Relaxed structures: Cu

The crystal structure of Cu was changed from I4/mmm to bcc, fcc or hcp. The composition was held, and the atoms and the lattice relaxed within each structure's symmetry.

Cu (I4/mmm), unstable to distortion according to a learned potential, relaxed in PBE (VASP):
{"group": "I4/mmm", "cell": {"a": 2.976, "c": 2.721}, "sites": [["Cu", "2a", 0, 0, 0]]}

Cu (I4/mmm), unstable to distortion according to a learned potential, relaxed in LDA (Quantum ESPRESSO):
{"group": "I4/mmm", "cell": {"a": 2.868, "c": 2.646}, "sites": [["Cu", "2a", 0, 0, 0]]}

Cu (Im-3m), unstable to distortion according to a learned potential, relaxed in PBE (VASP):
{"group": "Im-3m", "cell": {"a": 2.888}, "sites": [["Cu", "2a", 0, 0, 0]]}

Cu (Im-3m), unstable to distortion according to a learned potential, relaxed in LDA (Quantum ESPRESSO):
{"group": "Im-3m", "cell": {"a": 2.793}, "sites": [["Cu", "2a", 0, 0, 0]]}
